Relaxed structures: TaWMoP3

In TaWMoP3, one P atom in 12 (next to 3 Ta and 3 W) was replaced by C, S or As. All runs used one cell of 24 atoms, in which the atoms and the lattice relaxed.

C substituting for P (next to 3 Ta and 3 W) in TaWMoP3 (P3m1), 1 in 12, relaxed in r2SCAN:
{"group": "P3m1", "cell": {"a": 6.476, "c": 9.603}, "sites": [["C", "1a", 0, 0, 0.1763], ["Mo", "1b", "1/3", "2/3", 0.6627], ["Mo", "3d", 0.3364, 0.1682, 0.6629], ["P", "1a", 0, 0, 0.5033], ["P", "1a", 0, 0, 0.8272], ["P", "3d", 0.0017, 0.5009, 0.1731], ["P", "3d", 0.5014, 0.0029, 0.8307], ["P", "3d", 0.5018, 0.0036, 0.495], ["Ta", "1b", "1/3", "2/3", 0.9996], ["Ta", "3d", 0.3195, 0.1598, 0.0061], ["W", "1b", "1/3", "2/3", 0.3362], ["W", "3d", 0.3133, 0.1567, 0.3304]]}

C substituting for P (next to 3 Ta and 3 W) in TaWMoP3 (P3m1), 1 in 12, relaxed in PBE:
{"group": "P3m1", "cell": {"a": 6.492, "c": 9.653}, "sites": [["C", "1a", 0, 0, 0.176], ["Mo", "1b", "1/3", "2/3", 0.6627], ["Mo", "3d", 0.3366, 0.1683, 0.663], ["P", "1a", 0, 0, 0.504], ["P", "1a", 0, 0, 0.8268], ["P", "3d", 0.0016, 0.5008, 0.1729], ["P", "3d", 0.5015, 0.003, 0.8306], ["P", "3d", 0.5019, 0.0038, 0.4952], ["Ta", "1b", "1/3", "2/3", 0.9995], ["Ta", "3d", 0.3193, 0.1596, 0.0063], ["W", "1b", "1/3", "2/3", 0.3363], ["W", "3d", 0.3127, 0.1563, 0.3303]]}

S substituting for P (next to 3 Ta and 3 W) in TaWMoP3 (P3m1), 1 in 12, relaxed in r2SCAN:
{"group": "P3m1", "cell": {"a": 6.512, "c": 9.701}, "sites": [["Mo", "1b", "1/3", "2/3", 0.6629], ["Mo", "3d", 0.3334, 0.1667, 0.6629], ["P", "1a", 0, 0, 0.5], ["P", "1a", 0, 0, 0.8278], ["P", "3d", 0.0001, 0.5001, 0.8276], ["P", "3d", 0.0003, 0.5001, 0.1729], ["P", "3d", 0.5003, 0.0006, 0.5001], ["S", "1a", 0, 0, 0.1699], ["Ta", "1b", "1/3", "2/3", 0.9998], ["Ta", "3d", 0.3338, 0.1669, 0.9995], ["W", "1b", "1/3", "2/3", 0.3372], ["W", "3d", 0.3338, 0.1669, 0.3378]]}

S substituting for P (next to 3 Ta and 3 W) in TaWMoP3 (P3m1), 1 in 12, relaxed in PBE:
{"group": "P3m1", "cell": {"a": 6.527, "c": 9.751}, "sites": [["Mo", "1b", "1/3", "2/3", 0.663], ["Mo", "3d", 0.3334, 0.1667, 0.663], ["P", "1a", 0, 0, 0.5005], ["P", "1a", 0, 0, 0.8274], ["P", "3d", 0.0001, 0.5001, 0.8273], ["P", "3d", 0.0002, 0.5001, 0.1728], ["P", "3d", 0.5003, 0.0006, 0.5004], ["S", "1a", 0, 0, 0.1696], ["Ta", "1b", "1/3", "2/3", 0.9997], ["Ta", "3d", 0.3335, 0.1668, 0.9995], ["W", "1b", "1/3", "2/3", 0.3374], ["W", "3d", 0.3332, 0.1666, 0.3378]]}

As substituting for P (next to 3 Ta and 3 W) in TaWMoP3 (P3m1), 1 in 12, relaxed in r2SCAN:
{"group": "P3m1", "cell": {"a": 6.53, "c": 9.745}, "sites": [["As", "1a", 0, 0, 0.1741], ["Mo", "1b", "1/3", "2/3", 0.6628], ["Mo", "3d", 0.3323, 0.1662, 0.6628], ["P", "1a", 0, 0, 0.4981], ["P", "1a", 0, 0, 0.8277], ["P", "3d", 0.0008, 0.5004, 0.8263], ["P", "3d", 0.0013, 0.5007, 0.5019], ["P", "3d", 0.5002, 0.0004, 0.1727], ["Ta", "1b", "1/3", "2/3", 0.999], ["Ta", "3d", 0.3391, 0.1696, 0.9965], ["W", "1b", "1/3", "2/3", 0.3375], ["W", "3d", 0.3433, 0.1716, 0.34]]}

As substituting for P (next to 3 Ta and 3 W) in TaWMoP3 (P3m1), 1 in 12, relaxed in PBE:
{"group": "P3m1", "cell": {"a": 6.545, "c": 9.8}, "sites": [["As", "1a", 0, 0, 0.1739], ["Mo", "1b", "1/3", "2/3", 0.6629], ["Mo", "3d", 0.3323, 0.1661, 0.6629], ["P", "1a", 0, 0, 0.4984], ["P", "1a", 0, 0, 0.8275], ["P", "3d", 0.0008, 0.5004, 0.8259], ["P", "3d", 0.0015, 0.5007, 0.5024], ["P", "3d", 0.5003, 0.0005, 0.1725], ["Ta", "1b", "1/3", "2/3", 0.9989], ["Ta", "3d", 0.3393, 0.1696, 0.9963], ["W", "1b", "1/3", "2/3", 0.3376], ["W", "3d", 0.3436, 0.1718, 0.3403]]}
